Relaxed structures: Cs2HfCl6

In Cs2HfCl6, every Cl atom was replaced by Br or I. Each began in the structure of Cs2HfCl6, and the atoms and the lattice relaxed within its symmetry.

Cs2HfCl6 (Fm-3m), relaxed in HSE06 (our DFT code):
{"group": "Fm-3m", "cell": {"a": 10.674}, "sites": [["Cl", "24e", 0, 0, 0.2302], ["Cs", "8c", 0.25, 0.25, 0.25], ["Hf", "4a", 0, 0, 0]]}

Cs2HfCl6 (Fm-3m), relaxed in LDA (GPAW):
{"group": "Fm-3m", "cell": {"a": 9.984}, "sites": [["Cl", "24e", 0, 0, 0.243], ["Cs", "8c", 0.25, 0.25, 0.25], ["Hf", "4a", 0, 0, 0]]}

Cs2HfCl6 (Fm-3m), relaxed in HISS (our DFT code):
{"group": "Fm-3m", "cell": {"a": 10.573}, "sites": [["Cl", "24e", 0, 0, 0.2316], ["Cs", "8c", 0.25, 0.25, 0.25], ["Hf", "4a", 0, 0, 0]]}

Cs2HfBr6 (Fm-3m), relaxed in HISS (our DFT code):
{"group": "Fm-3m", "cell": {"a": 11.028}, "sites": [["Br", "24e", 0, 0, 0.2365], ["Cs", "8c", 0.25, 0.25, 0.25], ["Hf", "4a", 0, 0, 0]]}

Cs2HfI6 (Fm-3m), relaxed in HISS (our DFT code):
{"group": "Fm-3m", "cell": {"a": 11.799}, "sites": [["Cs", "8c", 0.25, 0.25, 0.25], ["Hf", "4a", 0, 0, 0], ["I", "24e", 0, 0, 0.2408]]}

Cs2HfBr6 (Fm-3m), held on the lattice of Cs2HfCl6, relaxed in HSE06 (our DFT code):
{"group": "Fm-3m", "cell": {"a": 10.675}, "sites": [["Br", "24e", 0, 0, 0.2438], ["Cs", "8c", 0.25, 0.25, 0.25], ["Hf", "4a", 0, 0, 0]]}

Cs2HfBr6 (Fm-3m), held on the lattice of Cs2HfCl6, relaxed in PBEsol (our DFT code):
{"group": "Fm-3m", "cell": {"a": 10.354}, "sites": [["Br", "24e", 0, 0, 0.2496], ["Cs", "8c", 0.25, 0.25, 0.25], ["Hf", "4a", 0, 0, 0]]}

Cs2HfBr6 (Fm-3m), held on the lattice of Cs2HfCl6, relaxed in r2SCAN (our DFT code):
{"group": "Fm-3m", "cell": {"a": 10.49}, "sites": [["Br", "24e", 0, 0, 0.2477], ["Cs", "8c", 0.25, 0.25, 0.25], ["Hf", "4a", 0, 0, 0]]}

Cs2HfBr6 (Fm-3m), held on the lattice of Cs2HfCl6, relaxed in HISS (our DFT code):
{"group": "Fm-3m", "cell": {"a": 10.573}, "sites": [["Br", "24e", 0, 0, 0.2453], ["Cs", "8c", 0.25, 0.25, 0.25], ["Hf", "4a", 0, 0, 0]]}
